Relaxed structures: ReMoWO9

In ReMoWO9, every O atom was replaced by S or Se. Each began in the structure of ReMoWO9, and the atoms and the lattice relaxed within its symmetry.

ReMoWO9 (P3m1), relaxed in LDA (GPAW):
{"group": "P3m1", "cell": {"a": 5.286, "c": 6.467}, "sites": [["Mo", "1a", 0, 0, 0.998], ["O", "3d", 0.1663, 0.3327, 0.8344], ["O", "3d", 0.3373, 0.1686, 0.1697], ["O", "3d", 0.5019, 0.0038, 0.4974], ["Re", "1c", "2/3", "1/3", 0.3308], ["W", "1b", "1/3", "2/3", 0.6669]]}

ReMoWO9 (P3m1), relaxed in PBE (VASP):
{"group": "P3m1", "cell": {"a": 5.394, "c": 6.603}, "sites": [["Mo", "1a", 0, 0, 0.0037], ["O", "3d", 0.1661, 0.3322, 0.1652], ["O", "3d", 0.336, 0.168, 0.8311], ["O", "3d", 0.5012, 0.0024, 0.5014], ["Re", "1c", "2/3", "1/3", 0.6697], ["W", "1b", "1/3", "2/3", 0.3334]]}

ReMoWO9 (P3m1), relaxed in rSCAN (VASP):
{"group": "P3m1", "cell": {"a": 5.349, "c": 6.548}, "sites": [["Mo", "1a", 0, 0, 0.9958], ["O", "3d", 0.1663, 0.3327, 0.8346], ["O", "3d", 0.3363, 0.1681, 0.1694], ["O", "3d", 0.5012, 0.0024, 0.4988], ["Re", "1c", "2/3", "1/3", 0.3301], ["W", "1b", "1/3", "2/3", 0.6658]]}

ReMoWS9 (P3m1), unstable to distortion according to a learned potential, relaxed in LDA (GPAW):
{"group": "P3m1", "cell": {"a": 6.324, "c": 8.43}, "sites": [["Mo", "1a", 0, 0, 0.9459], ["Re", "1c", "2/3", "1/3", 0.2827], ["S", "3d", 0.1809, 0.3617, 0.8454], ["S", "3d", 0.2998, 0.1499, 0.1912], ["S", "3d", 0.5155, 0.0309, 0.5148], ["W", "1b", "1/3", "2/3", 0.6172]]}

ReMoWS9 (P3m1), unstable to distortion according to a learned potential, relaxed in PBE (VASP):
{"group": "P3m1", "cell": {"a": 6.552, "c": 8.724}, "sites": [["Mo", "1a", 0, 0, 0.0616], ["Re", "1b", "1/3", "2/3", 0.719], ["S", "3d", 0.021, 0.5105, 0.4829], ["S", "3d", 0.1551, 0.3101, 0.8073], ["S", "3d", 0.3527, 0.1764, 0.1547], ["W", "1c", "2/3", "1/3", 0.3848]]}

ReMoWS9 (P3m1), unstable to distortion according to a learned potential, relaxed in rSCAN (VASP):
{"group": "P3m1", "cell": {"a": 6.556, "c": 8.649}, "sites": [["Mo", "1a", 0, 0, 0.9381], ["Re", "1c", "2/3", "1/3", 0.2795], ["S", "3d", 0.1755, 0.3511, 0.8461], ["S", "3d", 0.3132, 0.1566, 0.1922], ["S", "3d", 0.5091, 0.0181, 0.5175], ["W", "1b", "1/3", "2/3", 0.6147]]}

ReMoWSe9 (P3m1), unstable to distortion according to a learned potential, relaxed in LDA (GPAW):
{"group": "P3m1", "cell": {"a": 6.679, "c": 8.777}, "sites": [["Mo", "1a", 0, 0, 0.945], ["Re", "1c", "2/3", "1/3", 0.2795], ["Se", "3d", 0.1834, 0.3667, 0.8465], ["Se", "3d", 0.2947, 0.1473, 0.1909], ["Se", "3d", 0.5179, 0.0358, 0.5159], ["W", "1b", "1/3", "2/3", 0.6157]]}

ReMoWSe9 (P3m1), unstable to distortion according to a learned potential, relaxed in PBE (VASP):
{"group": "P3m1", "cell": {"a": 6.857, "c": 9.096}, "sites": [["Mo", "1a", 0, 0, 0.9405], ["Re", "1c", "2/3", "1/3", 0.2777], ["Se", "3d", 0.1807, 0.3614, 0.846], ["Se", "3d", 0.3002, 0.1501, 0.1915], ["Se", "3d", 0.5149, 0.0298, 0.518], ["W", "1b", "1/3", "2/3", 0.6155]]}

ReMoWSe9 (P3m1), unstable to distortion according to a learned potential, relaxed in rSCAN (VASP):
{"group": "P3m1", "cell": {"a": 6.88, "c": 9.016}, "sites": [["Mo", "1a", 0, 0, 0.0616], ["Re", "1c", "2/3", "1/3", 0.7246], ["Se", "3d", 0.179, 0.3581, 0.1531], ["Se", "3d", 0.3052, 0.1526, 0.8083], ["Se", "3d", 0.5125, 0.0249, 0.4813], ["W", "1b", "1/3", "2/3", 0.3857]]}
